Orthorhombic Cs2Li2RhO4 from first principles

Cs2Li2RhO4 was built from K2Li2RhO4 (C2/m) by replacing K by Cs.

How was it computed?
The geometry is from PBEsol (VASP, 520 eV cutoff) under symmetry constraints. Single-point runs followed with r2SCAN (VASP). Values from the machine-learned potential SevenNet-l3i5 follow a separate relaxation.

Computing times, on virtual CPUs of a shared Intel Xeon server
Method | k-points | One run
PBEsol (VASP) | 10×6×10 | 3.5 min on 6 CPUs
r2SCAN (VASP) | 10×6×10 | 5.4 min on 8 CPUs
mTASK (VASP) | 10×6×10 | 31 min on 8 CPUs
HSE06 (VASP) | 6×3×6 | 29 min on 16 CPUs
SevenNet-l3i5 | n/a | under 1 s on 1 CPU
One run is the wall time to compute the 9-atom cell from scratch, at fixed geometry with those k-points, plus any analysis of its bands, orbitals and charges, which differs between methods.

An atom moved by 1.3 Å as the cell relaxed, so its bonds may not be those that it was built with. The cell's proportions changed by 26% as it relaxed. Bulk Cs2Li2RhO4 was computed with parallel spins. At its relaxed geometry under PBEsol, one antiparallel start ends within 15 meV per magnetic atom, so the true order is left open.

Where are the atoms?
data_Cs2Li2RhO4
_symmetry_space_group_name_H-M 'Immm'
_symmetry_Int_Tables_number 71
_cell_length_a 3.487
_cell_length_b 6.134
_cell_length_c 13.171
_cell_angle_alpha 90
_cell_angle_beta 90
_cell_angle_gamma 90
loop_
_atom_site_label
_atom_site_fract_x
_atom_site_fract_y
_atom_site_fract_z
Li1 0.5 0 0.1245
O1 0 0 0.1518
O2 0.5 0.1977 0
Cs1 0 0.5 0.1397
Rh1 0 0 0

What does the calculation predict?
Method | Band gap (eV) | Formation energy (eV/atom) | Spin moment per atom (μB) | Volume per atom (Å³)
PBEsol | 0.00 | −1.359 | 0.11 | 15.65
SevenNet-l3i5 | n/a | −1.272 | n/a | 16.91
r2SCAN | 0.19 | n/a | 0.11 | n/a

It has no band gap in PBEsol, and the states at the Fermi level are mainly Rh d and O p. PBEsol+DMFT in the program w2dynamics has no result, as its Monte Carlo chains stayed in different states.

What is known of its stability?
At 0 K, SevenNet-l3i5 finds no imaginary vibration in a supercell of 36 atoms.